Relaxed structures: Fe4Co3Ni

In Fe4Co3Ni, every Ni atom was replaced by Mn, Pd or Pt. Each began in the structure of Fe4Co3Ni, and the atoms and the lattice relaxed within its symmetry.

Fe4Co3Ni (P4/mmm), spin-polarized, relaxed in PBEsol (GPAW):
{"group": "P4/mmm", "cell": {"a": 2.826, "c": 11.125}, "sites": [["Co", "1c", 0.5, 0.5, 0], ["Co", "2h", 0.5, 0.5, 0.2516], ["Fe", "2g", 0, 0, 0.1256], ["Fe", "2g", 0, 0, 0.3749], ["Ni", "1d", 0.5, 0.5, 0.5]]}

Fe4Co3Pt (P4/mmm), held on the lattice of Fe4Co3Ni, spin-polarized, relaxed in PBEsol (GPAW):
{"group": "P4/mmm", "cell": {"a": 2.825, "c": 11.127}, "sites": [["Co", "1c", 0.5, 0.5, 0], ["Co", "2h", 0.5, 0.5, 0.2389], ["Fe", "2g", 0, 0, 0.1186], ["Fe", "2g", 0, 0, 0.3538], ["Pt", "1d", 0.5, 0.5, 0.5]]}
